YGe2SbSe5 (P3m1)

YGe2SbSe5 was built from ScGe2SbTe5 (P3m1; itself made from Ge2Sb2Te5 by substitution) by replacing Te by Se, then replacing Sc by Y.

Method
Structure relaxed by rev-vdW-DF2 in the program VASP. Also run on that structure: the hybrid HSE06 (VASP).

Computing times, on virtual CPUs of a shared server
Method | k-points | One run
rev-vdW-DF2 (VASP) | 7×7×2 | 2.8 min on 2 CPUs
HSE06 (VASP) | 4×4×1 | 8 min on 1 CPU
One run is the wall time to compute the 9-atom cell from scratch, at fixed geometry with those k-points, plus any analysis of its bands, orbitals and charges, which differs between methods.

The HSE06 k-mesh misses a band edge, which was reached by a step of 0.34 eV along the rev-vdW-DF2 bands.

Properties
Property | rev-vdW-DF2 | HSE06
Band gap (eV) | 0.68 | 1.02
Formation energy (eV/atom) | −0.703 | n/a
Volume per atom (Å³) | 25.23 | n/a

In rev-vdW-DF2 the gap is nearly direct; the valence edge is mainly Se p; the conduction edge is mainly Ge p, Sb p and Se p.

Structure
data_YGe2SbSe5
_symmetry_space_group_name_H-M 'P3m1'
_symmetry_Int_Tables_number 156
_cell_length_a 4.038
_cell_length_b 4.038
_cell_length_c 16.075
_cell_angle_alpha 90
_cell_angle_beta 90
_cell_angle_gamma 120
loop_
_atom_site_label
_atom_site_fract_x
_atom_site_fract_y
_atom_site_fract_z
Y1 0 0 0.6797
Ge1 0.3333 0.6667 0.1045
Ge2 0.6667 0.3333 0.9024
Sb1 0 0 0.3222
Se1 0 0 0.9964
Se2 0.6667 0.3333 0.1975
Se3 0.3333 0.6667 0.7927
Se4 0.3333 0.6667 0.4174
Se5 0.6667 0.3333 0.5872

Y has 6 Se at 2.76 to 2.96 Å; Ge has 6 Se at 2.77 to 2.92 Å; Sb has 6 Se at 2.79 to 3.07 Å.